Relaxed structures: TiAlAs

Biaxial strain was applied to TiAlAs in the (001) plane. Positive strain is tensile. Indices refer to the conventional cell of the ordered crystal (Fdd2). The atoms and the rest of the lattice relaxed, so that the only stress is the imposed one.

TiAlAs (Fdd2), relaxed in r2SCAN (VASP):
{"group": "Fdd2", "cell": {"a": 5.022, "b": 8.83, "c": 8.498}, "sites": [["Al", "8a", 0, 0, 0.5847], ["As", "8a", 0, 0, 0.9179], ["Ti", "8a", 0, 0, 0.2474]]}

TiAlAs (Fdd2), relaxed in optB88-vdW (VASP):
{"group": "Fdd2", "cell": {"a": 5.071, "b": 8.877, "c": 8.576}, "sites": [["Al", "8a", 0, 0, 0.4172], ["As", "8a", 0, 0, 0.0804], ["Ti", "8a", 0, 0, 0.7525]]}

TiAlAs (Fdd2), +1.2% biaxial strain in the (001) plane, relaxed in r2SCAN (VASP):
{"group": "Fdd2", "cell": {"a": 5.083, "b": 8.935, "c": 8.47}, "sites": [["Al", "8a", 0, 0, 0.5849], ["As", "8a", 0, 0, 0.9181], ["Ti", "8a", 0, 0, 0.247]]}

TiAlAs (Fdd2), +1.2% biaxial strain in the (001) plane, relaxed in PBE (GPAW):
{"group": "Fdd2", "cell": {"a": 5.114, "b": 8.998, "c": 8.514}, "sites": [["Al", "8a", 0, 0, 0.416], ["As", "8a", 0, 0, 0.081], ["Ti", "8a", 0, 0, 0.753]]}

TiAlAs (Fdd2), +1.2% biaxial strain in the (001) plane, relaxed in optB88-vdW (VASP):
{"group": "Fdd2", "cell": {"a": 5.131, "b": 8.984, "c": 8.546}, "sites": [["Al", "8a", 0, 0, 0.417], ["As", "8a", 0, 0, 0.0802], ["Ti", "8a", 0, 0, 0.7528]]}

TiAlAs (Fdd2), +2.4% biaxial strain in the (001) plane, relaxed in r2SCAN (VASP):
{"group": "Fdd2", "cell": {"a": 5.143, "b": 9.041, "c": 8.443}, "sites": [["Al", "8a", 0, 0, 0.4148], ["As", "8a", 0, 0, 0.0818], ["Ti", "8a", 0, 0, 0.7534]]}

TiAlAs (Fdd2), +2.4% biaxial strain in the (001) plane, relaxed in PBE (GPAW):
{"group": "Fdd2", "cell": {"a": 5.174, "b": 9.105, "c": 8.488}, "sites": [["Al", "8a", 0, 0, 0.5842], ["As", "8a", 0, 0, 0.9192], ["Ti", "8a", 0, 0, 0.2466]]}

TiAlAs (Fdd2), +2.4% biaxial strain in the (001) plane, relaxed in optB88-vdW (VASP):
{"group": "Fdd2", "cell": {"a": 5.192, "b": 9.091, "c": 8.517}, "sites": [["Al", "8a", 0, 0, 0.4168], ["As", "8a", 0, 0, 0.08], ["Ti", "8a", 0, 0, 0.7532]]}

TiAlAs (Fdd2), +3.6% biaxial strain in the (001) plane, relaxed in r2SCAN (VASP):
{"group": "Fdd2", "cell": {"a": 5.204, "b": 9.147, "c": 8.416}, "sites": [["Al", "8a", 0, 0, 0.5855], ["As", "8a", 0, 0, 0.9183], ["Ti", "8a", 0, 0, 0.2462]]}

TiAlAs (Fdd2), +3.6% biaxial strain in the (001) plane, relaxed in PBE (GPAW):
{"group": "Fdd2", "cell": {"a": 5.235, "b": 9.211, "c": 8.46}, "sites": [["Al", "8a", 0, 0, 0.5845], ["As", "8a", 0, 0, 0.9193], ["Ti", "8a", 0, 0, 0.2462]]}

TiAlAs (Fdd2), +3.6% biaxial strain in the (001) plane, relaxed in optB88-vdW (VASP):
{"group": "Fdd2", "cell": {"a": 5.253, "b": 9.197, "c": 8.489}, "sites": [["Al", "8a", 0, 0, 0.5834], ["As", "8a", 0, 0, 0.9201], ["Ti", "8a", 0, 0, 0.2465]]}

TiAlAs (Fdd2), +3.6% biaxial strain in the (001) plane, other dimensions held, relaxed in r2SCAN (VASP):
{"group": "Fdd2", "cell": {"a": 5.204, "b": 9.147, "c": 8.498}, "sites": [["Al", "8a", 0, 0, 0.5852], ["As", "8a", 0, 0, 0.9185], ["Ti", "8a", 0, 0, 0.2463]]}

TiAlAs (Fdd2), +3.6% biaxial strain in the (001) plane, other dimensions held, relaxed in PBE (GPAW):
{"group": "Fdd2", "cell": {"a": 5.235, "b": 9.211, "c": 8.542}, "sites": [["Al", "8a", 0, 0, 0.5841], ["As", "8a", 0, 0, 0.9196], ["Ti", "8a", 0, 0, 0.2463]]}

TiAlAs (Fdd2), +3.6% biaxial strain in the (001) plane, other dimensions held, relaxed in optB88-vdW (VASP):
{"group": "Fdd2", "cell": {"a": 5.253, "b": 9.197, "c": 8.576}, "sites": [["Al", "8a", 0, 0, 0.5829], ["As", "8a", 0, 0, 0.9205], ["Ti", "8a", 0, 0, 0.2465]]}
